Computed properties of MgWRu2 (P4/mmm)

MgWRu2 was modelled from MgVRu2 (P4/mmm) by replacing V by W.

r2SCAN: meta-GGA DFT (our DFT code), gave the structure
PBEsol: plane-wave DFT (our DFT code), relaxed for itself

Computing times, on virtual CPUs of a shared AMD EPYC server
Method | k-points | One run
r2SCAN (our DFT code) | 12×12×6 | 21 s on 1 CPU
PBEsol (our DFT code) | 12×12×6 | 22 s on 1 CPU
MS-PBEl (VASP) | 12×12×6 | not given
rSCAN (GPAW) | 12×12×6 | not given
HSE06 (our DFT code) | 10×10×5 | 40 s on 2 CPUs
One run is the wall time to compute the 4-atom cell from scratch, at fixed geometry with those k-points, plus any analysis of its bands, orbitals and charges, which differs between methods.

The plasma energy is the unscreened one, from the bands' slopes on the Fermi surface, which was sampled on a fine grid of its own, and not on the k-mesh. It is not the plasmon's energy, which is shifted by transitions between bands. Among metals that have been measured, Drude fits to optical data mostly come within 10% of such values for simple and noble metals. They are up to about 40% lower for transition metals and their compounds, and lower still for strongly correlated ones. The mean over directions is a root mean square, and can be far from the value in any one direction: here the values in the basal plane and along c differ by a factor of up to 2.0. Spin-orbit coupling can matter with W: in tests on metals with 5d elements, it lowered the plasma energy by 5% typically and 17% at most. The resistivity is only the part that phonons cause in a perfect, ordered crystal, by the Boltzmann equation with harmonic phonons and no thermal expansion. In tests, half of 74 compounds measured 1.1 to 2 times r2SCAN's value, or 1.2 to 2.1 times PBEsol's, in part from their defects. A quarter measured more, carbides often several times as much, and a few about a third less than was computed. Spin-orbit coupling is left out, and can matter with W: in tests with Ta, W, Re, Ir and Pt, leaving it out put the resistivity 4 to 36% low. The mean over directions is the inverse of the mean conductivity, and is near a polycrystal's value.

Method | Formation energy (eV/atom) | Volume per atom (Å³) | Resistivity from phonons at 300 K (mean over directions), in μΩ cm | Drude plasma energy (mean over directions), in eV
r2SCAN | −0.133 | 14.89 | 15.3 | 3.89
PBEsol | −0.074 | 14.69 | 14.4 | 4.10

It has no band gap in r2SCAN, and the states at the Fermi level are mainly W d and Ru d. It has none in HSE06 either. Local-orbital rev-vdW-DF2 in the program CP2K has no result, as it failed a test of convergence.

At 0 K, r2SCAN finds no imaginary vibration in a supercell of 128 atoms.

The crystal is tetragonal (P4/mmm). Its primitive cell in JSON:
{"lattice_angstrom": [[3.0866, 0.0, 0.0], [0.0, 3.0866, 0.0], [0.0, 0.0, 6.2528]], "species": ["Mg", "W", "Ru", "Ru"], "fractional": [[0.0, 0.0, 0.0], [0.0, 0.0, 0.5], [0.5, 0.5, 0.2652], [0.5, 0.5, 0.7348]]}